Relaxed structures: PdSi

Films of PdSi with (110) faces were cut to different thicknesses. Each has the bulk's composition, and bare surfaces. The in-plane lattice was held at the bulk's, and all atoms relaxed.

The (110) surface of PdSi (Pnma), 4.4 Å film, relaxed in r2SCAN:
12
Lattice="6.576 0 0 0 6.1294 0 0 0 16.947" pbc="T T F"
Pd 1.454 1.174 7.061
Si 3.787 0.515 7.21
Si 3.137 2.88 7.191
Pd 4.773 4.531 7.339
Si 0.005 5.863 8.167
Pd 5.475 1.972 8.405
Pd 2.292 5.036 8.542
Si 1.186 2.799 8.78
Pd 2.994 1.466 9.608
Si 3.98 3.58 9.737
Si 4.63 5.944 9.756
Pd 6.313 4.238 9.886

The (110) surface of PdSi (Pnma), 4.4 Å film, relaxed in PBEsol:
12
Lattice="6.548 0 0 0 6.0863 0 0 0 16.947" pbc="T T F"
Si 3.033 2.929 7.007
Pd 1.472 1.168 7.079
Si 3.799 0.518 7.31
Pd 4.735 4.452 7.329
Si 6.524 5.802 8.121
Pd 5.473 1.947 8.429
Pd 2.261 4.99 8.518
Si 1.21 2.759 8.826
Pd 2.998 1.409 9.618
Si 3.935 3.561 9.638
Pd 6.261 4.211 9.868
Si 4.701 5.972 9.94

The (110) surface of PdSi (Pnma), 5.8 Å film, relaxed in r2SCAN:
16
Lattice="6.576 0 0 0 6.1294 0 0 0 18.4049" pbc="T T F"
Si 3.422 2.467 6.719
Pd 1.564 1.068 7.178
Pd 4.672 4.281 7.327
Si 3.855 0.286 7.581
Si 6.388 5.764 7.933
Pd 5.577 1.874 8.514
Pd 2.164 4.904 8.586
Si 1.365 2.637 8.869
Si 4.01 3.492 9.536
Pd 3.21 1.226 9.819
Pd 6.374 4.256 9.891
Si 5.563 0.365 10.472
Si 1.52 5.844 10.824
Pd 0.703 1.848 11.077
Pd 3.81 5.062 11.226
Si 1.953 3.662 11.686

The (110) surface of PdSi (Pnma), 5.8 Å film, relaxed in PBEsol:
16
Lattice="6.548 0 0 0 6.0863 0 0 0 18.4049" pbc="T T F"
Si 3.361 2.503 6.763
Pd 1.574 1.035 7.162
Pd 4.684 4.245 7.373
Si 3.848 0.28 7.581
Si 6.405 5.711 7.945
Pd 5.557 1.858 8.499
Pd 2.177 4.866 8.604
Si 1.338 2.628 8.826
Si 4.014 3.459 9.578
Pd 3.174 1.221 9.801
Pd 6.343 4.228 9.906
Si 5.495 0.375 10.46
Si 1.504 5.806 10.823
Pd 0.668 1.842 11.032
Pd 3.778 5.051 11.243
Si 1.99 3.583 11.642

The (110) surface of PdSi (Pnma), 7.3 Å film, relaxed in r2SCAN:
20
Lattice="6.576 0 0 0 6.1294 0 0 0 19.8627" pbc="T T F"
Si 3.321 2.655 6.74
Pd 1.57 1.189 7.209
Pd 4.665 4.404 7.326
Si 3.836 0.414 7.59
Si 6.414 5.872 7.898
Pd 5.55 1.99 8.485
Pd 2.187 5.055 8.681
Si 1.391 2.764 8.912
Si 3.929 3.568 9.487
Pd 6.341 4.347 9.888
Pd 3.217 1.282 9.975
Si 5.629 0.503 10.375
Si 1.591 5.829 10.95
Pd 0.796 1.99 11.181
Pd 4.009 5.055 11.378
Si 3.145 2.807 11.964
Si 5.722 3.478 12.273
Pd 4.894 1.34 12.537
Pd 1.412 4.254 12.653
Si 6.238 5.72 13.122

The (110) surface of PdSi (Pnma), 7.3 Å film, relaxed in PBEsol:
20
Lattice="6.548 0 0 0 6.0863 0 0 0 19.8627" pbc="T T F"
Si 3.259 2.692 6.765
Pd 1.573 1.172 7.211
Pd 4.667 4.374 7.345
Si 3.828 0.417 7.598
Si 6.42 5.812 7.912
Pd 5.539 1.979 8.475
Pd 2.183 5.004 8.669
Si 1.374 2.731 8.924
Si 3.933 3.544 9.503
Pd 6.318 4.306 9.909
Pd 3.2 1.263 9.953
Si 5.585 0.501 10.36
Si 1.596 5.774 10.938
Pd 0.787 1.961 11.194
Pd 3.978 5.022 11.387
Si 3.098 2.769 11.951
Si 5.69 3.46 12.265
Pd 4.851 1.331 12.518
Pd 1.396 4.215 12.652
Si 6.259 5.735 13.098

The (110) surface of PdSi (Pnma), 8.7 Å film, relaxed in r2SCAN:
24
Lattice="6.576 0 0 0 6.1294 0 0 0 21.3205" pbc="T T F"
Si 3.274 2.546 6.775
Pd 1.551 1.041 7.214
Pd 4.677 4.283 7.28
Si 3.838 0.29 7.586
Si 6.404 5.73 7.926
Pd 5.553 1.861 8.49
Pd 2.203 4.901 8.672
Si 1.341 2.625 8.91
Si 3.98 3.46 9.459
Pd 3.16 1.168 9.94
Pd 6.358 4.224 9.944
Si 5.62 0.42 10.426
Si 1.546 5.71 10.894
Pd 0.808 1.905 11.377
Pd 4.006 4.961 11.38
Si 3.186 2.669 11.861
Si 5.825 3.504 12.41
Pd 4.963 1.229 12.649
Pd 1.613 4.268 12.83
Si 0.762 0.4 13.394
Si 3.328 5.839 13.735
Pd 2.49 1.847 14.041
Pd 5.615 5.089 14.106
Si 3.892 3.584 14.546

The (110) surface of PdSi (Pnma), 8.7 Å film, relaxed in PBEsol:
24
Lattice="6.548 0 0 0 6.0863 0 0 0 21.3205" pbc="T T F"
Si 3.197 2.603 6.814
Pd 1.554 1.028 7.222
Pd 4.679 4.259 7.302
Si 3.828 0.302 7.588
Si 6.407 5.678 7.948
Pd 5.537 1.853 8.482
Pd 2.199 4.854 8.656
Si 1.325 2.595 8.93
Si 3.978 3.441 9.476
Pd 3.155 1.146 9.926
Pd 6.327 4.189 9.956
Si 5.585 0.43 10.43
Si 1.551 5.656 10.891
Pd 0.809 1.897 11.364
Pd 3.981 4.941 11.395
Si 3.158 2.645 11.844
Si 5.81 3.491 12.39
Pd 4.937 1.232 12.665
Pd 1.599 4.234 12.838
Si 0.728 0.409 13.373
Si 3.308 5.784 13.733
Pd 2.457 1.827 14.019
Pd 5.582 5.059 14.098
Si 3.938 3.483 14.507
